CoTiSbO6 (P42nm)

The starting structure is that of FeVSbO6 (P42nm), with Fe replaced by Co, and V replaced by Ti.

Method
VASP relaxed the atoms and the lattice in PBE+U, with PBE PAW potentials (O, Ti_pv, Co, Sb), a 520 eV cutoff, Gaussian smearing of 0.05 eV, U = 3.32 eV on Co d and 5×5×3 k-points along the computed cell's own vectors. r2SCAN was run once at that geometry, with no U, from the same starting spins. The spins are collinear and spin–orbit coupling is left out, so no moment has an orbital part. An atom's moment is the part within a sphere round it, so the atoms' moments needn't add up to the cell's. In a test, such moments on V to Ni lay typically 0.2 to 0.4 μB from measured ordered moments. In a test, a search of spin orders like the one below ended with antiparallel spins for three in four known antiferromagnets, and with parallel ones for seven in eight ferromagnets.

Computing times, on virtual CPUs of a shared server
Method | k-points | Work | Runs | Total CPU time
PBE+U (VASP) | 5×5×3 | 1 cell of 18 atoms, relaxed | 10 | 51 min
r2SCAN (VASP) | 5×5×3 | 1 cell of 18 atoms, fixed geometry | 1 | 23 min
A total includes any relaxation, mostly from another method's geometry, and further runs for band edges, spin states, other properties or references, whose cells and meshes can differ.

The PBE+U formation energy is against the pure elements, each relaxed by the same method but with no U on Co. It includes the fitted corrections of Wang et al. (2021) that the Materials Project uses: −0.687 eV for each O and −1.638 eV for each Co. In a test on known compounds, such values lay typically 0.05 eV per atom from measured enthalpies, and over 0.18 in one case of ten. It doesn't show whether the crystal is stable against other compounds.

Results
Property | Method and value
Net spin moment of the 18-atom cell | PBE+U gives 0.00 μB, r2SCAN gives 0.00 μB
Formation energy | PBE+U gives −2.224 eV/atom
Volume | PBE+U gives 11.04 Å³ per atom

In PBE+U the state given has antiparallel spins that cancel, and a gap at the computed k-points. Its spins started with sizes of 4 μB on Co. The crystal was first relaxed from a start with parallel spins, and one other pattern of signs was then tried at that geometry. That lay 9 meV per atom of Co below the first state, so it was relaxed in its turn and is the one given. The first had parallel spins, with a net moment of 8.00 μB for this cell. So small a difference leaves the true order open. The same was done from low starting moments on Co, which ended 5 meV per atom higher, with no moment on Co. The relaxation kept the symmetry of the atoms and their starting spins. Any distortions of under 0.02 Å were then averaged out.

Structure
The crystal is tetragonal (P42nm). Its 18-atom cell in extended XYZ format, in Å:
18
Lattice="4.6532 0 0 0 4.6532 0 0 0 9.18" pbc="T T T"
O 3.24 1.413 1.519
O 1.413 3.24 1.519
O 3.739 3.739 6.109
O 0.914 0.914 6.109
O 3.246 1.407 4.587
O 1.407 3.246 4.587
O 3.734 3.734 9.177
O 0.919 0.919 9.177
O 3.232 1.422 7.695
O 1.422 3.232 7.695
O 3.748 3.748 3.105
O 0.905 0.905 3.105
Ti 2.327 2.327 9.129
Ti 0 0 4.539
Co 0 0 1.519
Co 2.327 2.327 6.109
Sb 0 0 7.653
Sb 2.327 2.327 3.063

Spin moments in μB, in the same order of atoms:
PBE+U: 0.12 0.12 −0.12 −0.12 −0.10 −0.10 0.10 0.10 −0.08 −0.08 0.08 0.08 0.02 −0.02 3.10 −3.10 −0.01 0.01
r2SCAN: 0.14 0.14 −0.14 −0.14 −0.12 −0.12 0.12 0.12 −0.08 −0.08 0.08 0.08 0.02 −0.02 3.06 −3.06 −0.01 0.01